Relaxed structures from a DFT study of Si on O's site in HfO2 (Pca21)

They can include metastable forms and reference structures, such as a clean host or a free molecule. Learned potentials proposed many of the starting structures, and made any amorphous part.

A periodic cell (Hf64O127Si, charge +5, atomic moments summing to 0.6 μB), relaxed in r2SCAN:
192
Lattice="0 10.0601 10.1175 0 10.0601 -10.1175 -10.4923 10.0601 0" pbc="T T T"
O -1.19 10.271 -8.866
O -6.49 15.323 -8.879
O -3.862 14.898 -8.843
O -1.915 12.817 -8.417
O -7.22 18.027 -8.277
Hf -0.218 8.876 -7.58
Hf -2.857 11.201 -7.578
Hf -5.461 13.934 -7.596
Hf -8.069 16.28 -7.589
O -1.445 10.249 -6.328
O -4.14 14.91 -6.293
O -6.721 15.278 -6.339
O -1.629 15.276 -6.257
O -9.287 20.035 -6.334
O -6.66 20.253 -6.264
O -0.725 7.902 -5.792
O -3.385 12.23 -5.803
O -6.007 12.9 -5.801
O -0.855 12.867 -5.801
O -8.618 17.293 -5.787
O -3.408 17.319 -5.817
O -5.992 17.934 -5.778
Hf -5.104 11.254 -5.055
Hf -7.72 13.925 -5.058
Hf -10.403 21.29 -5.065
Hf -2.465 8.919 -5.041
Hf -2.578 13.872 -4.958
Hf -10.349 16.274 -5.045
Hf -5.116 16.273 -5.043
Hf -7.705 18.889 -4.987
O -1.185 5.233 -3.768
O -3.839 9.898 -3.779
O -6.469 10.251 -3.785
O -1.195 10.294 -3.798
O -9.087 14.908 -3.772
O -1.21 15.249 -3.777
O -6.475 15.281 -3.805
O -3.825 19.939 -3.786
O -9.118 19.973 -3.803
O -6.459 20.319 -3.768
O -3.853 14.932 -3.749
O -9.53 22.503 -3.565
O -1.902 7.922 -3.26
O -4.506 12.295 -3.294
O -9.777 17.291 -3.26
O -1.908 17.918 -3.3
O -7.164 12.93 -3.234
O -1.857 12.881 -3.237
O -4.541 17.282 -3.248
O -7.167 17.961 -3.225
O -7.04 22.909 -3.042
Hf -0.153 3.862 -2.517
Hf -2.728 6.245 -2.485
Hf -5.429 8.939 -2.489
Hf -0.179 8.897 -2.531
Hf -2.808 11.245 -2.498
Hf -8.05 11.259 -2.524
Hf -5.419 13.944 -2.533
Hf -0.169 13.939 -2.518
Hf -8.056 16.28 -2.528
Hf -2.806 16.287 -2.499
Hf -5.39 18.946 -2.5
Hf -8.04 21.219 -2.471
O -1.385 5.225 -1.251
O -4.048 9.89 -1.254
O -1.423 10.24 -1.274
O -6.652 15.312 -1.297
O -1.404 15.281 -1.267
O -9.291 19.952 -1.272
O -4.026 19.952 -1.257
O -9.273 24.983 -1.286
O -6.683 10.256 -1.245
O -9.273 14.919 -1.204
O -4.045 14.9 -1.23
O -6.646 20.335 -1.248
O -0.71 12.909 -0.769
O -8.605 22.32 -0.765
O -3.345 22.324 -0.764
O -8.585 27.346 -0.754
O -0.712 2.866 -0.703
O -3.334 7.221 -0.691
O -5.99 7.905 -0.714
O -0.721 7.877 -0.739
O -8.639 12.245 -0.702
O -3.352 12.25 -0.715
O -5.994 12.904 -0.734
O -8.599 17.283 -0.716
O -3.333 17.272 -0.728
O -5.956 17.955 -0.725
O -0.727 17.954 -0.743
O -5.91 23.042 -0.657
Hf -10.407 11.156 -0.16
Hf -7.673 13.946 -0.128
Hf -2.488 3.879 -0.044
Hf -5.093 6.21 -0.017
Hf -7.715 8.876 0.003
Hf -2.468 8.911 0.014
Hf -5.066 11.246 -0.001
Hf -2.456 13.938 0.012
Hf -10.339 16.327 0.001
Hf -5.078 16.267 0.024
Hf -2.466 18.933 0.003
Hf -7.696 18.979 -0.024
Hf -10.332 21.322 0.03
Hf -5.077 21.328 0.018
Hf -7.7 23.999 -0.013
Hf -10.337 26.327 0
O -9.129 10.071 1.234
O -6.376 15.179 1.245
O -1.292 5.299 1.262
O -3.842 9.894 1.27
O -6.439 10.253 1.285
O -1.221 10.262 1.257
O -3.795 14.896 1.32
O -1.208 15.304 1.278
O -9.082 19.944 1.261
O -3.84 19.934 1.266
O -6.457 20.338 1.27
O -9.092 24.99 1.253
O -8.938 14.82 1.401
O -7.14 17.993 1.716
O -4.598 7.214 1.783
O -1.935 7.912 1.81
O -4.632 12.247 1.806
O -7.44 12.871 1.805
O -1.924 12.908 1.779
O -9.773 17.265 1.806
O -4.534 17.291 1.776
O -1.932 17.965 1.814
O -9.795 22.309 1.811
O -4.542 22.301 1.821
O -7.192 22.994 1.787
O -9.778 27.4 1.753
Hf -2.901 6.279 2.529
Hf -0.207 8.932 2.53
Hf -2.81 11.254 2.531
Hf -0.2 13.925 2.543
Hf -2.83 16.288 2.55
Hf -5.415 18.964 2.5
Hf -8.048 21.313 2.538
Hf -0.636 3.958 2.63
Hf -5.399 8.868 2.564
Hf -7.91 10.991 2.555
Hf -5.386 13.915 2.598
Hf -8.045 16.535 2.614
Si -8.508 13.813 2.777
O -7.255 14.742 3.514
O -9.577 14.913 3.709
O -4.049 9.903 3.799
O -1.435 10.263 3.779
O -4.259 15.028 3.834
O -1.511 15.263 3.816
O -9.305 19.926 3.795
O -4.079 19.914 3.807
O -6.672 20.251 3.806
O -9.339 24.996 3.794
O -8.632 12.507 3.945
O -6.114 17.716 4.143
O -0.75 7.875 4.304
O -3.375 12.311 4.279
O -0.725 12.923 4.349
O -8.596 22.295 4.34
O -6.02 12.844 4.405
O -8.646 17.27 4.364
O -3.351 17.319 4.364
Hf -2.469 8.898 5.049
Hf -5.049 11.23 5.095
Hf -2.447 13.903 5.118
Hf -10.403 16.302 5.112
Hf -7.725 18.981 5.077
Hf -10.331 21.308 5.062
Hf -5.011 16.4 5.215
Hf -7.73 13.711 5.46
O -6.422 15.174 6.19
O -1.218 10.244 6.31
O -9.057 15.001 6.303
O -9.073 19.939 6.319
O -3.777 14.964 6.364
O -4.481 12.275 6.834
O -9.78 17.294 6.849
O -7.089 17.9 6.782
O -1.887 12.924 6.876
O -4.498 17.32 6.937
O -9.793 22.284 6.886
Hf -0.193 8.876 7.559
Hf -2.801 11.24 7.583
Hf -5.319 13.931 7.634
Hf -8.043 16.317 7.602
O -1.417 10.247 8.829
O -6.628 15.306 8.785
O -9.296 19.907 8.82
O -3.996 14.932 8.868

A periodic cell (Hf32O63Si, charge +5, atomic moments summing to 0.7 μB), relaxed in r2SCAN:
96
Lattice="10.4923 0 0 5.2462 -10.0601 0 5.2462 0 -10.1175" pbc="T T T"
Hf 10.656 -3.905 -10.079
Hf 13.323 -1.232 -10.083
O 17.175 -5.27 -8.858
O 14.528 -4.774 -8.873
O 4.723 -0.028 -8.888
O 14.445 -9.877 -8.826
O 11.878 -5.266 -8.839
O 9.253 -5.048 -8.845
O 11.927 -0.19 -8.821
O 11.384 -8.026 -8.48
O 6.009 -2.89 -8.458
O 16.438 -7.811 -8.374
O 13.869 -7.099 -8.393
O 8.592 -2.24 -8.449
O 11.172 -2.887 -8.318
O 13.851 -2.162 -8.262
O 8.921 -7.759 -8.176
Si 10.179 -8.942 -7.646
Hf 15.554 -6.108 -7.627
Hf 7.703 -3.886 -7.642
Hf 12.915 -3.872 -7.619
Hf 10.256 -1.241 -7.561
Hf 10.357 -6.178 -7.478
Hf 17.824 -8.876 -7.386
Hf 13.265 -8.633 -7.315
Hf 5.112 -1.577 -7.329
O 11.513 -9.945 -6.872
O 9.077 -9.767 -6.554
O 9.065 -4.833 -6.365
O 11.723 -5.218 -6.323
O 6.458 -5.145 -6.313
O 14.345 -4.848 -6.321
O 14.228 -10.008 -6.204
O 11.547 -0.18 -6.205
O 6.887 -2.592 -6.055
O 14.824 -7.412 -6.034
O 12.34 -2.871 -5.874
O 9.669 -2.3 -5.853
O 12.324 -7.796 -5.735
O 17.487 -7.806 -5.696
O 9.758 -7.02 -5.575
O 4.377 -2.181 -5.582
Hf 10.647 -3.895 -5.071
Hf 10.6 -8.78 -5.014
Hf 8.011 -6.142 -5.012
Hf 13.268 -6.147 -5.028
Hf 5.411 -3.875 -4.996
Hf 15.795 -8.87 -4.888
Hf 8.078 -1.32 -4.924
Hf 13.064 -1.356 -4.807
O 6.636 -0.147 -3.973
O 9.221 -9.895 -3.892
O 6.615 -5.19 -3.768
O 11.868 -5.205 -3.796
O 9.24 -4.792 -3.788
O 14.502 -4.82 -3.79
O 14.504 -9.944 -3.699
O 11.864 -0.119 -3.679
O 11.362 -2.693 -3.462
O 8.554 -7.181 -3.252
O 13.872 -7.243 -3.349
O 6.082 -2.776 -3.347
O 11.198 -7.908 -3.203
O 8.678 -2.238 -3.228
O 5.914 -7.895 -3.142
O 3.365 -2.175 -3.118
Hf 5.133 -1.124 -2.618
Hf 7.77 -8.864 -2.53
Hf 12.946 -8.899 -2.538
Hf 5.073 -6.162 -2.52
Hf 10.293 -6.217 -2.548
Hf 7.703 -3.873 -2.469
Hf 12.941 -3.889 -2.521
Hf 10.366 -1.192 -2.447
O 9.175 -9.869 -1.312
O 11.727 -5.256 -1.292
O 6.449 -5.193 -1.254
O 9.104 -4.86 -1.279
O 3.822 -4.826 -1.265
O 6.514 -0.221 -1.323
O 14.356 -9.862 -1.21
O 1.316 -0.242 -1.118
O 7.188 -7.845 -0.8
O 4.485 -7.156 -0.776
O 9.792 -7.218 -0.753
O 12.39 -2.877 -0.792
O 4.613 -2.2 -0.791
O 9.769 -2.223 -0.76
O 12.424 -7.914 -0.732
O 7.182 -2.874 -0.664
Hf 5.462 -8.79 -0.268
Hf 13.233 -6.186 -0.095
Hf 10.662 -3.884 -0.057
Hf 2.977 -1.292 -0.127
Hf 10.679 -8.894 -0.044
Hf 8.058 -6.189 -0.027

A periodic cell (Hf32O63Si, charge +6), relaxed in HSE06:
96
Lattice="10.4923 0 0 5.2462 -10.0601 0 5.2462 0 -10.1175" pbc="T T T"
Hf 10.672 -3.889 -10.099
Hf 13.312 -1.265 -10.061
O 11.911 -5.236 -8.854
O 9.266 -5.007 -8.853
O 14.545 -4.787 -8.863
O 14.38 -9.884 -8.816
O 17.207 -5.29 -8.817
O 11.841 -0.238 -8.83
O 4.864 -0.027 -8.769
O 8.598 -2.266 -8.453
O 8.839 -7.898 -8.379
O 16.355 -7.806 -8.446
O 13.815 -7.101 -8.365
O 6.059 -2.903 -8.441
O 11.307 -7.968 -8.303
O 11.18 -2.894 -8.302
O 13.873 -2.173 -8.255
Hf 10.445 -6.098 -7.603
Hf 15.546 -6.12 -7.617
Hf 7.732 -3.903 -7.597
Hf 12.933 -3.842 -7.573
Hf 10.209 -1.253 -7.552
Si 10.033 -8.883 -7.485
Hf 17.732 -8.872 -7.47
Hf 5.166 -1.547 -7.338
Hf 13.214 -8.609 -7.225
O 8.871 -9.933 -6.641
O 11.314 -9.788 -6.635
O 11.713 -5.22 -6.305
O 6.46 -5.145 -6.296
O 9.085 -5.048 -6.337
O 14.354 -4.855 -6.299
O 14.158 -10.058 -6.181
O 9.848 -7.614 -6.226
O 11.483 -0.169 -6.198
O 14.821 -7.456 -6.061
O 6.903 -2.574 -6.062
O 9.621 -2.394 -5.871
O 17.466 -7.796 -5.773
O 12.344 -2.839 -5.803
O 12.354 -7.782 -5.594
O 4.409 -2.22 -5.632
Hf 7.987 -6.209 -5.029
Hf 13.338 -6.153 -4.984
Hf 5.421 -3.878 -5.007
Hf 10.682 -3.882 -5.011
Hf 13.191 -1.183 -5.025
Hf 15.797 -8.859 -4.852
Hf 8.076 -1.354 -4.872
Hf 10.67 -8.692 -4.687
O 9.303 -9.971 -3.886
O 6.696 -0.129 -3.886
O 6.698 -5.233 -3.783
O 11.935 -5.242 -3.771
O 9.268 -4.905 -3.794
O 14.576 -4.853 -3.763
O 11.945 -0.165 -3.681
O 14.586 -9.992 -3.641
O 8.912 -7.438 -3.602
O 14.035 -7.334 -3.389
O 6.135 -2.801 -3.373
O 11.25 -2.867 -3.287
O 6.107 -7.834 -3.229
O 8.707 -2.266 -3.196
O 3.358 -2.181 -3.233
O 11.38 -7.845 -3.047
Hf 5.141 -1.205 -2.601
Hf 7.803 -8.888 -2.527
Hf 5.123 -6.186 -2.501
Hf 10.364 -6.168 -2.482
Hf 7.748 -3.891 -2.471
Hf 12.994 -3.846 -2.523
Hf 13.061 -8.939 -2.446
Hf 10.437 -1.249 -2.393
O 9.193 -9.9 -1.325
O 6.492 -5.202 -1.253
O 3.856 -4.853 -1.254
O 9.146 -4.869 -1.274
O 6.544 -0.255 -1.306
O 11.77 -5.271 -1.246
O 14.4 -9.886 -1.114
O 1.334 -0.213 -1.087
O 7.175 -7.839 -0.802
O 9.74 -7.262 -0.821
O 4.506 -7.192 -0.795
O 1.909 -2.857 -0.795
O 4.59 -2.221 -0.817
O 12.439 -7.949 -0.681
O 7.18 -2.883 -0.686
O 9.772 -2.237 -0.705
Hf 10.667 -8.932 -0.067
Hf 5.458 -8.795 -0.147
Hf 13.257 -6.226 -0.062
Hf 2.967 -1.274 -0.103
Hf 8.083 -6.194 -0.015
Hf 10.706 -3.883 -0.028

A periodic cell (Hf32O63Si, charge +5, net moment 1 μB), relaxed in HSE06:
96
Lattice="10.4923 0 0 5.2462 -10.0601 0 5.2462 0 -10.1175" pbc="T T T"
Hf 15.927 -8.961 -10.085
Hf 15.96 -3.782 -10.065
Hf 10.53 -3.694 -10.062
Hf 13.237 -1.241 -10.102
Hf 13.712 -6.241 -10.04
Si 11.039 -6.478 -9.85
O 9.755 -5.521 -9.062
O 14.521 -9.984 -8.817
O 19.686 -9.9 -8.802
O 12.125 -5.49 -8.829
O 17.404 -5.134 -8.75
O 14.747 -4.938 -8.781
O 11.86 -0.272 -8.812
O 6.617 -0.139 -8.836
O 10.964 -7.719 -8.573
O 8.709 -2.426 -8.504
O 16.623 -7.81 -8.414
O 14.033 -7.36 -8.318
O 11.195 -2.983 -8.283
O 5.985 -2.782 -8.285
O 13.834 -2.246 -8.334
Hf 12.97 -8.915 -7.584
Hf 12.972 -3.883 -7.554
Hf 10.315 -1.244 -7.565
Hf 18.105 -8.972 -7.527
Hf 5.018 -1.185 -7.514
Hf 15.667 -6.281 -7.425
Hf 7.635 -3.74 -7.403
Hf 10.418 -6.344 -7.15
O 9.049 -4.922 -6.407
O 9.035 -9.867 -6.278
O 14.271 -9.86 -6.315
O 14.281 -4.876 -6.288
O 11.638 -0.166 -6.305
O 6.446 -0.149 -6.309
O 6.397 -5.151 -6.189
O 11.692 -5.11 -6.246
O 12.113 -7.666 -6.099
O 17.508 -7.805 -5.854
O 12.342 -2.792 -5.843
O 4.478 -2.159 -5.765
O 9.645 -2.21 -5.844
O 14.908 -7.239 -5.729
O 7.063 -2.798 -5.698
O 9.614 -7.261 -5.583
Hf 10.61 -8.944 -5.003
Hf 15.862 -8.887 -5
Hf 7.92 -6.181 -4.98
Hf 13.219 -6.189 -5.029
Hf 5.323 -3.802 -4.963
Hf 10.616 -3.783 -5.021
Hf 13.219 -1.179 -5.019
Hf 7.989 -1.131 -5.013
O 14.471 -9.878 -3.773
O 9.2 -9.821 -3.753
O 11.841 -5.196 -3.763
O 9.204 -4.804 -3.829
O 14.433 -4.831 -3.782
O 6.586 -0.183 -3.78
O 11.862 -0.152 -3.777
O 6.577 -5.202 -3.651
O 11.227 -7.854 -3.328
O 11.177 -2.813 -3.292
O 3.305 -2.175 -3.275
O 5.93 -7.864 -3.226
O 13.787 -7.215 -3.244
O 8.507 -7.145 -3.164
O 5.915 -2.846 -3.185
O 8.549 -2.171 -3.233
Hf 4.989 -6.182 -2.593
Hf 10.311 -6.176 -2.591
Hf 7.684 -8.863 -2.53
Hf 12.896 -8.893 -2.506
Hf 7.688 -3.808 -2.5
Hf 12.9 -3.837 -2.513
Hf 10.295 -1.174 -2.526
Hf 5.018 -1.149 -2.536
O 14.287 -9.912 -1.251
O 9.091 -4.808 -1.257
O 1.217 -0.151 -1.27
O 9.024 -9.818 -1.218
O 11.648 -5.231 -1.205
O 3.723 -4.846 -1.231
O 6.429 -0.225 -1.245
O 6.197 -5.35 -1.016
O 9.881 -7.302 -0.829
O 1.864 -2.806 -0.768
O 4.472 -2.125 -0.788
O 12.447 -7.94 -0.719
O 4.568 -7.257 -0.682
O 7.077 -2.939 -0.676
O 9.757 -2.161 -0.708
O 6.999 -7.64 -0.472
Hf 5.291 -9.134 -0.006
Hf 13.163 -6.197 -0.025
Hf 2.772 -1.164 0

A periodic cell (Hf32O63Si, charge +4), relaxed in HSE06:
96
Lattice="10.4923 0 0 5.2462 -10.0601 0 5.2462 0 -10.1175" pbc="T T T"
O 14.555 -9.907 -8.862
O 19.771 -9.825 -8.858
O 14.511 -4.915 -8.858
O 9.14 -4.742 -8.89
O 11.887 -0.238 -8.864
O 6.599 -0.085 -8.885
O 11.959 -5.404 -8.766
O 17.113 -5.228 -8.845
O 8.472 -7.269 -8.395
O 16.355 -7.921 -8.306
O 11.185 -2.979 -8.292
O 5.916 -2.829 -8.337
O 8.519 -2.085 -8.262
O 13.814 -2.147 -8.336
O 13.612 -7.215 -8.199
Hf 13.097 -9.214 -7.571
Hf 18.118 -8.959 -7.573
Hf 9.815 -6.137 -7.568
Hf 7.607 -3.777 -7.591
Hf 13.013 -3.804 -7.592
Hf 10.366 -1.265 -7.575
Hf 5.041 -1.151 -7.591
Si 12.166 -6.731 -7.491
Hf 15.629 -6.188 -7.533
O 11.783 -5.417 -6.411
O 14.383 -9.964 -6.282
O 9.067 -9.886 -6.335
O 6.44 -5.204 -6.298
O 14.326 -4.869 -6.31
O 9.005 -4.809 -6.277
O 6.483 -0.16 -6.345
O 11.71 -0.234 -6.32
O 12.473 -7.76 -6.062
O 7.141 -7.896 -5.796
O 9.694 -7.221 -5.794
O 15.05 -7.225 -5.75
O 12.407 -2.93 -5.806
O 7.123 -2.841 -5.777
O 4.514 -2.183 -5.818
O 9.794 -2.225 -5.766
Hf 10.61 -8.901 -5.076
Hf 13.275 -1.204 -5.056
Hf 15.936 -8.901 -5.02
Hf 7.973 -6.23 -4.958
Hf 10.667 -3.875 -5.032
Hf 5.406 -3.831 -5.031
Hf 8.052 -1.235 -4.998
Hf 13.4 -6.196 -4.91
O 9.278 -9.86 -3.815
O 14.519 -9.882 -3.788
O 11.927 -5.201 -3.815
O 9.294 -4.871 -3.794
O 14.555 -4.852 -3.765
O 6.634 -0.181 -3.832
O 11.915 -0.196 -3.794
O 6.647 -5.21 -3.743
O 11.265 -7.839 -3.403
O 11.203 -2.865 -3.288
O 3.342 -2.175 -3.268
O 5.976 -7.896 -3.224
O 8.579 -7.205 -3.195
O 13.869 -7.222 -3.201
O 5.966 -2.845 -3.245
O 8.582 -2.181 -3.235
Hf 12.93 -8.916 -2.553
Hf 10.349 -6.216 -2.552
Hf 7.705 -8.907 -2.509
Hf 5.109 -6.216 -2.471
Hf 7.698 -3.843 -2.51
Hf 12.953 -3.837 -2.523
Hf 5.078 -1.17 -2.545
Hf 10.338 -1.194 -2.548
O 9.095 -9.888 -1.264
O 14.349 -9.857 -1.288
O 11.701 -5.218 -1.285
O 3.844 -4.848 -1.279
O 9.113 -4.824 -1.293
O 1.223 -0.218 -1.286
O 6.485 -0.209 -1.292
O 6.488 -5.223 -1.216
O 12.367 -7.885 -0.788
O 7.125 -7.909 -0.661
O 9.772 -7.222 -0.721
O 1.905 -2.871 -0.725
O 7.15 -2.878 -0.691
O 4.523 -2.188 -0.719
O 9.781 -2.165 -0.734
O 4.539 -7.177 -0.644
Hf 5.351 -8.95 -0.118
Hf 8.07 -6.191 -0.127
Hf 13.209 -6.181 -0.081
Hf 10.679 -8.909 -0.02
Hf 10.64 -3.865 -0.009
Hf 5.387 -3.843 -0.013
Hf 2.785 -1.194 -0.028
Hf 8.043 -1.179 -0.033

A periodic cell (Hf32O63Si, charge +3, net moment 1 μB), relaxed in HSE06:
96
Lattice="10.4923 0 0 5.2462 -10.0601 0 5.2462 0 -10.1175" pbc="T T T"
O 14.53 -9.886 -8.853
O 17.149 -5.284 -8.856
O 9.234 -4.893 -8.862
O 14.5 -4.814 -8.855
O 11.871 -0.222 -8.859
O 6.653 -0.069 -8.884
O 19.924 -9.721 -8.841
O 11.883 -5.238 -8.83
O 16.362 -7.855 -8.322
O 13.702 -7.195 -8.283
O 5.958 -2.907 -8.336
O 11.183 -2.903 -8.297
O 8.549 -2.177 -8.308
O 13.833 -2.071 -8.285
O 8.758 -7.408 -8.059
Si 10.013 -8.55 -7.752
Hf 15.513 -6.153 -7.564
Hf 7.681 -3.882 -7.6
Hf 12.97 -3.806 -7.584
Hf 5.17 -1.284 -7.57
Hf 10.281 -1.228 -7.584
Hf 12.99 -8.935 -7.519
Hf 17.845 -8.901 -7.507
Hf 10.381 -5.95 -7.503
O 9.151 -9.641 -6.476
O 14.34 -9.877 -6.311
O 6.471 -5.233 -6.338
O 11.766 -5.148 -6.289
O 9.121 -4.792 -6.341
O 14.347 -4.797 -6.317
O 6.535 -0.29 -6.287
O 11.662 -0.199 -6.298
O 12.472 -7.892 -5.75
O 15.036 -7.18 -5.772
O 7.161 -2.891 -5.796
O 12.422 -2.82 -5.778
O 9.787 -2.168 -5.76
O 4.552 -2.11 -5.792
O 7.104 -7.892 -5.716
O 9.861 -7.101 -5.715
Hf 8.057 -6.203 -5.051
Hf 10.757 -8.852 -5.042
Hf 15.847 -8.873 -4.972
Hf 13.314 -6.184 -5.023
Hf 5.434 -3.857 -5.048
Hf 10.685 -3.818 -5.002
Hf 8.039 -1.21 -5.033
Hf 13.289 -1.167 -5.043
O 9.292 -9.868 -3.869
O 14.504 -9.895 -3.766
O 6.646 -5.238 -3.802
O 11.909 -5.21 -3.781
O 9.265 -4.832 -3.805
O 14.534 -4.833 -3.788
O 6.665 -0.18 -3.78
O 11.901 -0.191 -3.82
O 8.578 -7.197 -3.268
O 5.967 -2.861 -3.258
O 3.332 -2.157 -3.282
O 5.927 -7.944 -3.152
O 11.222 -7.888 -3.219
O 13.841 -7.204 -3.24
O 11.216 -2.873 -3.223
O 8.584 -2.198 -3.228
Hf 7.75 -8.907 -2.587
Hf 5.095 -1.168 -2.557
Hf 12.95 -8.887 -2.509
Hf 5.087 -6.195 -2.525
Hf 10.32 -6.202 -2.543
Hf 7.703 -3.885 -2.536
Hf 12.974 -3.846 -2.528
Hf 10.317 -1.21 -2.534
O 9.114 -9.864 -1.297
O 14.351 -9.898 -1.259
O 11.749 -5.258 -1.276
O 6.476 -5.222 -1.253
O 3.856 -4.839 -1.271
O 9.111 -4.836 -1.273
O 1.295 -0.268 -1.333
O 6.478 -0.21 -1.268
O 7.189 -7.897 -0.746
O 12.429 -7.923 -0.658
O 4.524 -7.191 -0.712
O 9.786 -7.194 -0.72
O 1.934 -2.892 -0.7
O 7.166 -2.872 -0.702
O 4.542 -2.173 -0.738
O 9.797 -2.167 -0.69
Hf 5.48 -8.908 -0.271
Hf 13.264 -6.181 -0.07
Hf 10.634 -8.909 -0.044
Hf 8.045 -6.207 -0.004
Hf 5.411 -3.859 -0.016
Hf 10.675 -3.888 -0.041
Hf 2.812 -1.175 -0.014
Hf 8.021 -1.216 -0.022

A periodic cell (Hf32O63Si, charge +2), relaxed in HSE06:
96
Lattice="10.4923 0 0 5.2462 -10.0601 0 5.2462 0 -10.1175" pbc="T T T"
O 9.227 -4.857 -8.857
O 14.512 -4.829 -8.851
O 11.909 -0.213 -8.856
O 6.616 -0.031 -8.889
O 14.544 -9.875 -8.846
O 19.865 -9.723 -8.812
O 17.149 -5.257 -8.849
O 11.887 -5.232 -8.814
O 16.461 -7.862 -8.302
O 13.739 -7.215 -8.296
O 5.941 -2.861 -8.315
O 11.179 -2.9 -8.289
O 8.542 -2.143 -8.286
O 13.828 -2.101 -8.324
Si 10.272 -8.433 -8.104
O 8.837 -7.371 -8.11
Hf 15.54 -6.183 -7.573
Hf 7.656 -3.837 -7.598
Hf 12.982 -3.811 -7.582
Hf 10.306 -1.208 -7.58
Hf 13.008 -8.94 -7.519
Hf 18.01 -8.941 -7.49
Hf 10.341 -5.913 -7.463
Hf 5.107 -1.207 -7.536
O 9.031 -9.901 -6.319
O 14.343 -9.875 -6.312
O 6.475 -5.237 -6.336
O 11.762 -5.147 -6.271
O 14.343 -4.83 -6.324
O 9.114 -4.747 -6.332
O 6.551 -0.316 -6.294
O 11.65 -0.177 -6.315
O 12.461 -7.898 -5.767
O 15.044 -7.189 -5.778
O 7.179 -2.908 -5.765
O 12.418 -2.823 -5.793
O 4.554 -2.184 -5.789
O 7.153 -7.896 -5.712
O 9.841 -7.043 -5.657
O 9.803 -2.149 -5.747
Hf 10.685 -8.856 -5.166
Hf 15.87 -8.878 -5.001
Hf 8.053 -6.19 -5.036
Hf 13.302 -6.191 -5.031
Hf 5.433 -3.866 -5.05
Hf 10.688 -3.805 -4.993
Hf 8.036 -1.205 -5.034
Hf 13.293 -1.182 -5.03
O 9.304 -9.851 -3.829
O 14.502 -9.884 -3.791
O 6.645 -5.239 -3.785
O 11.915 -5.2 -3.772
O 9.27 -4.816 -3.789
O 14.526 -4.827 -3.792
O 6.646 -0.179 -3.804
O 11.898 -0.186 -3.833
O 11.207 -7.878 -3.27
O 13.839 -7.2 -3.266
O 8.565 -7.174 -3.24
O 5.966 -2.863 -3.247
O 11.23 -2.857 -3.227
O 3.348 -2.151 -3.242
O 8.583 -2.192 -3.226
O 5.923 -7.952 -3.148
Hf 7.779 -8.914 -2.602
Hf 12.916 -8.875 -2.556
Hf 5.104 -1.153 -2.551
Hf 10.315 -1.198 -2.557
Hf 5.08 -6.185 -2.542
Hf 10.327 -6.211 -2.546
Hf 7.702 -3.878 -2.527
Hf 12.974 -3.838 -2.515
O 1.327 -0.3 -1.356
O 14.333 -9.9 -1.3
O 9.125 -9.848 -1.274
O 11.741 -5.24 -1.267
O 3.855 -4.823 -1.267
O 9.102 -4.831 -1.26
O 6.482 -0.19 -1.268
O 6.469 -5.217 -1.245
O 7.205 -7.883 -0.791
O 4.491 -7.171 -0.778
O 12.427 -7.895 -0.699
O 9.803 -7.184 -0.703
O 1.944 -2.892 -0.674
O 7.162 -2.86 -0.707
O 4.546 -2.156 -0.711
O 9.803 -2.159 -0.712
Hf 5.481 -8.865 -0.392
Hf 13.262 -6.167 -0.061
Hf 10.668 -8.889 -0.014
Hf 8.047 -6.204 0
Hf 10.669 -3.864 -0.018
Hf 5.413 -3.85 -0.006
Hf 2.813 -1.16 -0.008
Hf 8.03 -1.205 -0.037
